Ti2Ag2C (R-3m)

This crystal was modelled from Ti2Au2C (R-3m) by replacing Au by Ag.

We optimised the atoms and lattice with plane-wave r2SCAN in our DFT code, keeping the symmetry. For comparison we relaxed it with PBEsol (our DFT code).

Computing times, on virtual CPUs of a shared AMD EPYC server
Method | k-points | One run
r2SCAN (our DFT code) | 14×14×14 | 1.9 min on 1 CPU
PBEsol (our DFT code) | 14×14×14 | 58 s on 1 CPU
MS-PBEl (VASP) | 14×14×14 | not given
LAK (VASP) | 14×14×14 | not given
HSE06 (our DFT code) | 11×11×11 | 97 s on 12 CPUs
HSE12s+SOC (our DFT code) | 11×11×11 | 2.5 min on 16 CPUs
PBEsol+DMFT (w2dynamics) | 12×12×12 | not given
One run is the wall time to compute the 5-atom cell from scratch, at fixed geometry with those k-points, plus any analysis of its bands, orbitals and charges, which differs between methods. DMFT's k-points and times are for primitive cells, which can have fewer atoms, and one run covers its bands and all the iterations of its loop.

The formation energy's elemental references include diamond-cubic C. The plasma energy is the unscreened one, from the bands' slopes on the Fermi surface, which was sampled on a fine grid of its own, and not on the k-mesh. It is not the plasmon's energy, which is shifted by transitions between bands. Among metals that have been measured, Drude fits to optical data mostly come within 10% of such values for simple and noble metals. They are up to about 40% lower for transition metals and their compounds, and lower still for strongly correlated ones. The mean over directions is a root mean square. The resistivity is only the part that phonons cause in a perfect, ordered crystal, by the Boltzmann equation with harmonic phonons and no thermal expansion. In tests, half of 74 compounds measured 1.1 to 2 times r2SCAN's value, or 1.2 to 2.1 times PBEsol's, in part from their defects. A quarter measured more, carbides often several times as much, and a few about a third less than was computed. The mean over directions is the inverse of the mean conductivity, and is near a polycrystal's value.

Method | Formation energy (eV/atom) | Volume per atom (Å³) | Resistivity from phonons at 300 K (mean over directions), in μΩ cm | Drude plasma energy (mean over directions), in eV
r2SCAN | −0.456 | 14.84 | n/a | 2.05
PBEsol | −0.436 | 14.39 | 33.2 | 2.51

It has no band gap in r2SCAN, and the states at the Fermi level are mainly Ti d. It has none in HSE06 or HSE12s+SOC either. Dynamical mean-field theory (PBEsol+DMFT in w2dynamics; U = 3.7 eV and J = 0.57 eV on Ti d) describes the paramagnet at 600 K. Such results depend on U and J. The paramagnet is a Fermi liquid. It has a mass enhancement of 1.1 and no large unscreened d moment.

At 0 K, r2SCAN finds no imaginary vibration in a supercell of 625 atoms.

data_Ti2Ag2C
_symmetry_space_group_name_H-M 'R-3m'
_symmetry_Int_Tables_number 166
_cell_length_a 3.051
_cell_length_b 3.051
_cell_length_c 27.608
_cell_angle_alpha 90
_cell_angle_beta 90
_cell_angle_gamma 120
loop_
_atom_site_label
_atom_site_fract_x
_atom_site_fract_y
_atom_site_fract_z
C1 0 0 0
Ti1 0 0 0.3743
Ag1 0 0 0.1248